Tetragonal YbH4P2 from first principles

This crystal was derived from YbH4N2 (I41/amd) by replacing N by P.

VASP relaxed the cell in HSE06, with PBE PAW potentials (H, P, Yb_2), a 520 eV cutoff, Gaussian smearing of 0.02 eV, 25% exact exchange screened at 0.2 1/Å, and energies, forces and stresses corrected to twice the k-points along each axis by r2SCAN's change. A copy was also relaxed with r2SCAN (VASP) and the machine-learned potential MACE-MPA-0.

Computing times, on virtual CPUs of a shared Intel Xeon server
Method | k-points | One run
HSE06 (VASP) | 3×3×3 | 3.3 min on 4 CPUs
r2SCAN (VASP) | 8×8×8 | 5.2 min on 6 CPUs
MS0 (VASP) | 8×8×8 | 9.6 min on 2 CPUs
MACE-MPA-0 | n/a | under 1 s on 1 CPU
One run is the wall time to compute the 14-atom cell from scratch, at fixed geometry with those k-points, plus any analysis of its bands, orbitals and charges, which differs between methods. Semilocal runs correct the energies, forces and stresses of HSE06 (VASP) for a coarse k-mesh, and a single run's time leaves them out.

A machine-learned potential finds that this structure, once disturbed, distorts and gains at least 73 meV per atom. The formation energy's elemental references include orthorhombic P. HSE06: The 4f electrons are frozen in the core as in Yb2+, so there are no 4f levels or moments. r2SCAN: The 4f electrons are frozen in the core as in Yb2+, so there are no 4f levels or moments. HSE06 (VASP): With the Yb_2 pseudopotential, volumes can be far from those in all-electron runs with the same functional: YbO's is 5% smaller and YbF2's over 10% smaller, while YbS's is 4% larger. r2SCAN (VASP): With the Yb_2 pseudopotential, volumes can be far from those in all-electron runs with the same functional: YbO's is 5% smaller and YbF2's over 10% smaller, while YbS's is 4% larger. The HSE06 k-mesh is coarse, which can put its gap about 0.05 eV off.

Property | HSE06 | r2SCAN | MACE-MPA-0
Band gap (eV) | 2.94 | 2.24 | n/a
Formation energy (eV/atom) | n/a | −0.396 | −0.314
Volume per atom (Å³) | 16.43 | 16.02 | 15.03
Harmonic-mean electron mass (m_e) | 0.489 | 0.485 | n/a
Harmonic-mean hole mass (m_e) | 0.66 | 0.66 | n/a

In HSE06 the gap is direct.

At 0 K, MACE-MPA-0 finds it unstable, with imaginary vibration at the zone centre (down to 360i cm⁻¹).

Tetragonal, I41/amd (No. 141, origin choice 1), with a = 5.973 Å, c = 12.895 Å
H 16h (0, 0.176, 0.1938)
P 8e (0, 0, 0.2671)
Yb 4b (0, 0, 1/2)

Yb has 6 P at 2.99 to 3.00 Å.